Relaxed structures: Sc2N

In Sc2N, every Sc atom was replaced by Y, In, Lu or Bi. Each began in the structure of Sc2N, and the atoms and the lattice relaxed within its symmetry.

Sc2N (I41/amd), relaxed in BEEF-vdW (VASP):
{"group": "I4_1/amd", "origin": 2, "cell": {"a": 4.484, "c": 9.595}, "sites": [["N", "4b", 0, 0.25, 0.375], ["Sc", "8e", 0, 0.25, 0.1418]]}

Sc2N (I41/amd), relaxed in HSE06 (our DFT code):
{"group": "I4_1/amd", "origin": 2, "cell": {"a": 4.434, "c": 9.702}, "sites": [["N", "4b", 0, 0.25, 0.375], ["Sc", "8e", 0, 0.25, 0.1438]]}

Sc2N (I41/amd), relaxed in LDA (CP2K):
{"group": "I4_1/amd", "origin": 2, "cell": {"a": 4.396, "c": 9.384}, "sites": [["N", "4b", 0, 0.25, 0.375], ["Sc", "8e", 0, 0.25, 0.1421]]}

In2N (I41/amd), unstable to distortion according to a learned potential, relaxed in r2SCAN (our DFT code):
{"group": "I4_1/amd", "origin": 2, "cell": {"a": 4.982, "c": 8.551}, "sites": [["In", "8e", 0, 0.25, 0.1129], ["N", "4b", 0, 0.25, 0.375]]}

In2N (I41/amd), unstable to distortion according to a learned potential, relaxed in PBEsol (our DFT code):
{"group": "I4_1/amd", "origin": 2, "cell": {"a": 4.917, "c": 8.631}, "sites": [["In", "8e", 0, 0.25, 0.1129], ["N", "4b", 0, 0.25, 0.375]]}

Lu2N (I41/amd), relaxed in PBEsol (our DFT code):
{"group": "I4_1/amd", "origin": 2, "cell": {"a": 4.661, "c": 9.967}, "sites": [["Lu", "8e", 0, 0.25, 0.14], ["N", "4b", 0, 0.25, 0.375]]}

Bi2N (I41/amd), unstable to distortion according to a learned potential, relaxed in PBEsol (our DFT code):
{"group": "I4_1/amd", "origin": 2, "cell": {"a": 5.097, "c": 9.66}, "sites": [["Bi", "8e", 0, 0.25, 0.1157], ["N", "4b", 0, 0.25, 0.375]]}

Bi2N (I41/amd), unstable to distortion according to a learned potential, relaxed in BEEF-vdW (VASP):
{"group": "I4_1/amd", "origin": 2, "cell": {"a": 5.214, "c": 9.875}, "sites": [["Bi", "8e", 0, 0.25, 0.1163], ["N", "4b", 0, 0.25, 0.375]]}

Bi2N (I41/amd), unstable to distortion according to a learned potential, relaxed in HSE06 (our DFT code):
{"group": "I4_1/amd", "origin": 2, "cell": {"a": 5.103, "c": 9.728}, "sites": [["Bi", "8e", 0, 0.25, 0.1181], ["N", "4b", 0, 0.25, 0.375]]}

Bi2N (I41/amd), unstable to distortion according to a learned potential, relaxed in LDA (CP2K):
{"group": "I4_1/amd", "origin": 2, "cell": {"a": 5.081, "c": 9.673}, "sites": [["Bi", "8e", 0, 0.25, 0.1134], ["N", "4b", 0, 0.25, 0.375]]}

In2N (I41/amd), held on the lattice of Sc2N, relaxed in r2SCAN (our DFT code):
{"group": "I4_1/amd", "origin": 2, "cell": {"a": 4.455, "c": 9.657}, "sites": [["In", "8e", 0, 0.25, 0.1147], ["N", "4b", 0, 0.25, 0.375]]}

In2N (I41/amd), held on the lattice of Sc2N, relaxed in PBEsol (our DFT code):
{"group": "I4_1/amd", "origin": 2, "cell": {"a": 4.439, "c": 9.459}, "sites": [["In", "8e", 0, 0.25, 0.1132], ["N", "4b", 0, 0.25, 0.375]]}
